MgMoAu2 (P4/mmm)

MgMoAu2 was modelled from MgMoIr2 (P4/mmm) by replacing Ir by Au.

Method
We optimised the atoms and lattice with plane-wave PBEsol in our DFT code, keeping the symmetry. For comparison we relaxed it with the machine-learned potential PET-OMat-S.

Computing times, on virtual CPUs of a shared AMD EPYC server
Method | k-points | One run
PBEsol (our DFT code) | 13×13×5 | 16 s on 1 CPU
r2SCAN (our DFT code) | 13×13×5 | 22 s on 1 CPU
v2-sregTM (VASP) | 13×13×5 | not given
HISS (our DFT code) | 11×11×4 | 27 s on 4 CPUs
HSE06 (our DFT code) | 11×11×4 | 26 s on 4 CPUs
PET-OMat-S | n/a | under 1 s on 1 CPU
PBEsol+DMFT (w2dynamics) | 20×20×8 | not given
One run is the wall time to compute the 4-atom cell from scratch, at fixed geometry with those k-points, plus any analysis of its bands, orbitals and charges, which differs between methods. DMFT's k-points and times are for primitive cells, which can have fewer atoms, and one run covers its bands and all the iterations of its loop.

A machine-learned potential finds that this structure, once disturbed, distorts and gains at least 19 meV per atom. The plasma energy is the unscreened one, from the bands' slopes on the Fermi surface, which was sampled on a fine grid of its own, and not on the k-mesh. It is not the plasmon's energy, which is shifted by transitions between bands. Among metals that have been measured, Drude fits to optical data mostly come within 10% of such values for simple and noble metals. They are up to about 40% lower for transition metals and their compounds, and lower still for strongly correlated ones. The mean over directions is a root mean square, and can be far from the value in any one direction: here the values in the basal plane and along c differ by a factor of up to 1.8. Spin-orbit coupling can matter with Au: in tests on metals with 5d elements, it lowered the plasma energy by 5% typically and 17% at most. The product ρλ of resistivity and mean free path follows from the Fermi surface alone, which was sampled on a fine grid of its own, and not on the k-mesh. It assumes one mean free path λ for all electrons, and gives neither ρ nor λ by itself. The smaller it is, the less resistivity a thin film's or wire's surfaces add. As a guide to real films it is rough: among metals that have been measured, fits to resistivity against thickness match it for some, and are larger for most, at times tenfold. The mean over directions is a harmonic one, and can be far from the value in any one direction: here the values in the basal plane and along c differ by a factor of up to 2.4. Spin-orbit coupling can matter with Au: in tests on W and Pt, it raised ρλ by 10 to 25%.

Structure
data_MgMoAu2
_symmetry_space_group_name_H-M 'P4/mmm'
_symmetry_Int_Tables_number 123
_cell_length_a 2.833
_cell_length_b 2.833
_cell_length_c 8.14
_cell_angle_alpha 90
_cell_angle_beta 90
_cell_angle_gamma 90
loop_
_atom_site_label
_atom_site_fract_x
_atom_site_fract_y
_atom_site_fract_z
Mg1 0 0 0
Mo1 0 0 0.5
Au1 0.5 0.5 0.2513

Properties
Formation energy (eV/atom): PBEsol gives −0.107, PET-OMat-S gives −0.089
Volume per atom (Å³): PBEsol gives 16.34, PET-OMat-S gives 17.07
Drude plasma energy (mean over directions), in eV: PBEsol gives 6.08
Resistivity times mean free path, ρλ (mean over directions), in 10⁻¹⁶ Ω m²: PBEsol gives 9.68

It has no band gap in PBEsol. It has none in HISS or HSE06 either. Local-orbital optB88-vdW in the program CP2K has no result, as it failed a test of convergence. Dynamical mean-field theory (PBEsol+DMFT in w2dynamics; U = 3.2 eV and J = 0.53 eV on Mo d) describes the paramagnet at 600 K. Such results depend on U and J. The paramagnet is a Fermi liquid. It has a mass enhancement of 1.1 and no large unscreened d moment.

Stability
At 0 K, PBEsol finds no imaginary vibration at the zone centre, though PET-OMat-S finds it unstable, with imaginary vibration in a supercell of 64 atoms (down to 112i cm⁻¹).